Crystal record: W2Ni (I4/mmm)

This crystal was built from W2Mo (I4/mmm; itself made from W by substitution) by replacing Mo by Ni.

How was it computed?
VASP relaxed the cell in PBEsol, with PBE PAW potentials (Ni, W_sv), a 450 eV cutoff, Gaussian smearing of 0.1 eV. A copy was also relaxed with the machine-learned potential PET-OMat-S.

Computing times, on virtual CPUs of a shared server
Method | k-points | One run
PBEsol (VASP) | 13×13×13 | not given
r2SCAN (GPAW) | 13×13×13 | 3 min on 6 CPUs
PET-OMat-S | n/a | under 1 s on 1 CPU
One run is the wall time to compute the 3-atom cell from scratch, at fixed geometry with those k-points, plus any analysis of its bands, orbitals and charges, which differs between methods.

The density of states is a broadened average over interpolated bands, and can be 20% or more from the value at the Fermi level itself. PBEsol: This metal's shear constants change too much with the k-mesh or smearing to give. The properties listed below are for a state with no moment on Ni. The Fermi velocity is from interpolated bands, which at times puts it 10 to 20% too low.

What does the calculation predict?
Property | PBEsol | PET-OMat-S
Formation energy (eV/atom) | 0.274 | 0.270
Volume per atom (Å³) | 14.15 | 14.58
Bulk modulus (GPa) | 280 | 252
Density of states at E_F (states/eV per atom) | 1.35 | n/a
Highest phonon at Γ (cm⁻¹) | 159 | 177
Mean Fermi velocity (10⁵ m/s) | 2.1 | n/a

It has no band gap in PBEsol, and the states at the Fermi level are mainly W d and Ni d. The force field EAM has no result, as it relaxes the crystal to another structure.

What is known of its stability?
At 0 K, PBEsol finds no imaginary vibration at the zone centre, though PET-OMat-S finds it unstable, with imaginary vibration in a supercell of 24 atoms (down to 25i cm⁻¹). In PBEsol it is unstable against its elements.

Where are the atoms?
The crystal is tetragonal (I4/mmm). Its primitive cell in POSCAR format:
W2Ni
1.0
-3.1944 0 0
0 3.1944 0
1.5972 -1.5972 -4.1589
Ni W
1 2
Direct
0 0 0
0.3353 0.3353 0.6706
0.6647 0.6647 0.3294